Relaxed structures: Ag4C4N4Te3S

Biaxial strain was applied to Ag4C4N4Te3S in the (001) plane. Positive strain is tensile. Indices refer to the conventional cell of the ordered crystal (Pm). The atoms and the rest of the lattice relaxed, so that the only stress is the imposed one.

Ag4C4N4Te3S (Pm), relaxed in PBEsol (VASP):
{"group": "Pm", "cell": {"a": 7.423, "b": 4.481, "c": 11.539, "beta": 91.86}, "sites": [["Ag", "1a", 0.2103, 0, 0.8404], ["Ag", "1a", 0.8007, 0, 0.1679], ["Ag", "1b", 0.2814, 0.5, 0.3403], ["Ag", "1b", 0.7008, 0.5, 0.6442], ["C", "1a", 0.3371, 0, 0.1148], ["C", "1a", 0.6778, 0, 0.8903], ["C", "1b", 0.1588, 0.5, 0.6119], ["C", "1b", 0.8414, 0.5, 0.3755], ["N", "1a", 0.2622, 0, 0.0239], ["N", "1a", 0.7534, 0, 0.9812], ["N", "1b", 0.2317, 0.5, 0.5233], ["N", "1b", 0.7629, 0.5, 0.4625], ["S", "1b", 0.9469, 0.5, 0.2512], ["Te", "1a", 0.4654, 0, 0.2732], ["Te", "1a", 0.5382, 0, 0.7345], ["Te", "1b", 0.0309, 0.5, 0.7649]]}

Ag4C4N4Te3S (Pm), +1.5% biaxial strain in the (001) plane, relaxed in PBEsol (VASP):
{"group": "Pm", "cell": {"a": 7.534, "b": 4.549, "c": 11.547, "beta": 92.12}, "sites": [["Ag", "1a", 0.2193, 0, 0.8341], ["Ag", "1a", 0.7901, 0, 0.1737], ["Ag", "1b", 0.2743, 0.5, 0.3352], ["Ag", "1b", 0.7089, 0.5, 0.6499], ["C", "1a", 0.3365, 0, 0.1112], ["C", "1a", 0.6806, 0, 0.8937], ["C", "1b", 0.1609, 0.5, 0.6086], ["C", "1b", 0.837, 0.5, 0.3787], ["N", "1a", 0.2674, 0, 0.0187], ["N", "1a", 0.7517, 0, 0.9859], ["N", "1b", 0.2287, 0.5, 0.519], ["N", "1b", 0.763, 0.5, 0.4667], ["S", "1b", 0.9362, 0.5, 0.253], ["Te", "1a", 0.4549, 0, 0.2723], ["Te", "1a", 0.5488, 0, 0.7356], ["Te", "1b", 0.0418, 0.5, 0.7636]]}

Ag4C4N4Te3S (Pm), +3% biaxial strain in the (001) plane, relaxed in PBEsol (VASP):
{"group": "Pm", "cell": {"a": 7.645, "b": 4.616, "c": 11.606, "beta": 92.32}, "sites": [["Ag", "1a", 0.2327, 0, 0.8267], ["Ag", "1a", 0.7756, 0, 0.1805], ["Ag", "1b", 0.2621, 0.5, 0.3286], ["Ag", "1b", 0.7217, 0.5, 0.6572], ["C", "1a", 0.3334, 0, 0.1058], ["C", "1a", 0.6851, 0, 0.8991], ["C", "1b", 0.165, 0.5, 0.6037], ["C", "1b", 0.831, 0.5, 0.3834], ["N", "1a", 0.2719, 0, 0.0119], ["N", "1a", 0.7496, 0, 0.9926], ["N", "1b", 0.2257, 0.5, 0.5127], ["N", "1b", 0.7639, 0.5, 0.4729], ["S", "1b", 0.921, 0.5, 0.2559], ["Te", "1a", 0.4388, 0, 0.2695], ["Te", "1a", 0.5647, 0, 0.7384], ["Te", "1b", 0.0578, 0.5, 0.7611]]}

Ag4C4N4Te3S (Pm), +4.5% biaxial strain in the (001) plane, relaxed in PBEsol (VASP):
{"group": "Pm", "cell": {"a": 7.757, "b": 4.683, "c": 11.717, "beta": 92.25}, "sites": [["Ag", "1a", 0.2523, 0, 0.8181], ["Ag", "1a", 0.7544, 0, 0.1884], ["Ag", "1b", 0.2414, 0.5, 0.3193], ["Ag", "1b", 0.7415, 0.5, 0.6667], ["C", "1a", 0.3268, 0, 0.0983], ["C", "1a", 0.6916, 0, 0.9071], ["C", "1b", 0.1719, 0.5, 0.5967], ["C", "1b", 0.8242, 0.5, 0.3902], ["N", "1a", 0.2757, 0, 0.003], ["N", "1a", 0.7461, 0, 0.0018], ["N", "1b", 0.2223, 0.5, 0.5038], ["N", "1b", 0.7679, 0.5, 0.4819], ["S", "1b", 0.9, 0.5, 0.2598], ["Te", "1a", 0.4146, 0, 0.2641], ["Te", "1a", 0.5881, 0, 0.7437], ["Te", "1b", 0.0812, 0.5, 0.757]]}

Ag4C4N4Te3S (Pm), +4.5% biaxial strain in the (001) plane, other dimensions held, relaxed in PBEsol (VASP):
{"group": "Pm", "cell": {"a": 7.757, "b": 4.683, "c": 11.541, "beta": 91.95}, "sites": [["Ag", "1a", 0.2386, 0, 0.8217], ["Ag", "1a", 0.7683, 0, 0.1846], ["Ag", "1b", 0.2574, 0.5, 0.3237], ["Ag", "1b", 0.7294, 0.5, 0.6629], ["C", "1a", 0.3336, 0, 0.1034], ["C", "1a", 0.6846, 0, 0.9015], ["C", "1b", 0.164, 0.5, 0.6017], ["C", "1b", 0.8307, 0.5, 0.3853], ["N", "1a", 0.275, 0, 0.0087], ["N", "1a", 0.7466, 0, 0.9956], ["N", "1b", 0.2206, 0.5, 0.509], ["N", "1b", 0.7675, 0.5, 0.4766], ["S", "1b", 0.9151, 0.5, 0.2554], ["Te", "1a", 0.4318, 0, 0.2689], ["Te", "1a", 0.572, 0, 0.7387], ["Te", "1b", 0.0647, 0.5, 0.7623]]}
